Relaxed structures: SrCa2MgPb2

In SrCa2MgPb2, every Pb atom was replaced by Si, Ge or Sn. Each began in the structure of SrCa2MgPb2, and the atoms and the lattice relaxed within its symmetry.

SrCa2MgGe2 (Pmn21), held on the lattice of SrCa2MgPb2, relaxed in PBE (GPAW):
{"group": "Pmn2_1", "cell": {"a": 5.091, "b": 8.177, "c": 9.963}, "sites": [["Ca", "2a", 0, 0.4658, 0.1114], ["Ca", "2a", 0, 0.8294, 0.408], ["Ge", "2a", 0, 0.0171, 0.1128], ["Ge", "2a", 0, 0.4624, 0.444], ["Mg", "2a", 0, 0.1827, 0.5969], ["Sr", "2a", 0, 0.7851, 0.827]]}
